Relaxed structures: WSi2

One point defect at a time was put into WSi2: W vacancy; F interstitial. The perfect cell has 27 atoms. Its lattice was held, and the atoms relaxed.

WSi2 (P6222), relaxed in r2SCAN+D3(BJ)-ATM+SOC:
{"group": "P6_222", "cell": {"a": 4.563, "c": 6.593}, "sites": [["Si", "6j", 0.1635, 0.327, 0.5], ["W", "3d", 0, 0.5, "1/6"]]}

A neutral W vacancy in WSi2 (P6222), 27-atom cell, relaxed in r2SCAN:
{"group": "C2", "cell": {"a": 13.738, "b": 7.931, "c": 8.042, "beta": 124.71}, "sites": [["Si", "2b", 0, 0.4471, 0.5], ["Si", "2b", 0, 0.776, 0.5], ["Si", "4c", 0.0266, 0.0304, 0.8192], ["Si", "4c", 0.0308, 0.6929, 0.8338], ["Si", "4c", 0.1355, 0.1895, 0.1638], ["Si", "4c", 0.1402, 0.53, 0.1642], ["Si", "4c", 0.1648, 0.2701, 0.4959], ["Si", "4c", 0.168, 0.9521, 0.5048], ["Si", "4c", 0.1861, 0.1921, 0.8187], ["Si", "4c", 0.1933, 0.5312, 0.8343], ["W", "4c", 0.0302, 0.3608, 0.833], ["W", "4c", 0.1371, 0.862, 0.1618], ["W", "4c", 0.167, 0.6115, 0.4979], ["W", "4c", 0.1929, 0.8603, 0.8346]]}

A neutral W vacancy in WSi2 (P6222), 27-atom cell, relaxed in r2SCAN+D3(BJ)-ATM+SOC:
{"group": "C2", "cell": {"a": 13.69, "b": 7.904, "c": 8.018, "beta": 124.69}, "sites": [["Si", "2a", 0, 0.2245, 0], ["Si", "2a", 0, 0.5542, 0], ["Si", "4c", 0.0263, 0.8084, 0.3183], ["Si", "4c", 0.0308, 0.4706, 0.3338], ["Si", "4c", 0.1354, 0.9673, 0.6636], ["Si", "4c", 0.1403, 0.3078, 0.6643], ["Si", "4c", 0.1646, 0.0477, 0.996], ["Si", "4c", 0.1677, 0.73, 0.0048], ["Si", "4c", 0.1857, 0.9696, 0.3176], ["Si", "4c", 0.1933, 0.309, 0.3344], ["W", "4c", 0.03, 0.1387, 0.3329], ["W", "4c", 0.1371, 0.6399, 0.6618], ["W", "4c", 0.1671, 0.3893, 0.998], ["W", "4c", 0.1932, 0.6379, 0.3349]]}

A neutral F interstitial in WSi2 (P6222), 27-atom cell, relaxed in r2SCAN:
28
Lattice="0 7.9314 0 6.8688 -3.9657 0 2.2896 -3.9657 -6.6107" pbc="T T T"
F 2.706 -1.146 -6.278
Si 5.736 -4.704 -5.477
Si 3.479 -3.441 -5.495
Si 7.942 -3.394 -5.454
W 5.73 -2.058 -5.478
Si 8.049 -0.724 -5.478
Si 5.799 0.612 -5.522
W 3.48 1.931 -5.504
W 7.857 -6.092 -5.379
Si 3.787 -0.508 -5.168
Si 6.892 -2.795 -3.291
W 2.295 -0.121 -3.337
Si 4.603 1.212 -3.254
Si 2.337 2.588 -3.32
Si 2.334 5.181 -3.327
Si 4.64 -1.474 -3.217
W 6.878 -0.106 -3.232
Si 6.846 2.566 -3.242
W 4.599 3.866 -3.242
W 1.287 1.8 -1.275
Si 1.242 4.61 -1.172
W 3.437 -2.045 -1.104
Si 1.153 -0.732 -1.1
Si 5.578 -0.686 -1.145
Si 3.435 0.569 -1.119
Si 3.404 3.244 -1.067
Si 5.802 -3.361 -1.043
W 5.725 1.892 -1.032

A neutral F interstitial in WSi2 (P6222), 27-atom cell, relaxed in r2SCAN+D3(BJ)-ATM+SOC:
28
Lattice="0 7.9039 0 6.8449 -3.9519 0 2.2816 -3.9519 -6.5933" pbc="T T T"
F 2.699 -1.14 -6.26
Si 5.716 -4.686 -5.463
Si 3.465 -3.427 -5.481
W 5.711 -2.052 -5.465
Si 8.021 -0.722 -5.464
Si 5.777 0.609 -5.508
W 3.466 1.925 -5.491
W 7.829 -6.071 -5.365
Si 7.916 -3.384 -5.441
Si 3.776 -0.506 -5.149
Si 6.867 -2.785 -3.285
W 2.287 -0.12 -3.324
Si 2.33 2.581 -3.313
Si 2.324 5.162 -3.319
Si 4.626 -1.468 -3.206
W 6.854 -0.106 -3.226
Si 4.587 1.208 -3.246
Si 6.822 2.559 -3.234
W 4.584 3.853 -3.235
W 1.28 1.796 -1.274
Si 1.236 4.591 -1.169
W 3.425 -2.039 -1.101
Si 1.146 -0.73 -1.097
Si 5.563 -0.687 -1.14
Si 3.427 0.567 -1.113
Si 3.391 3.232 -1.065
Si 5.781 -3.348 -1.039
W 5.706 1.884 -1.03
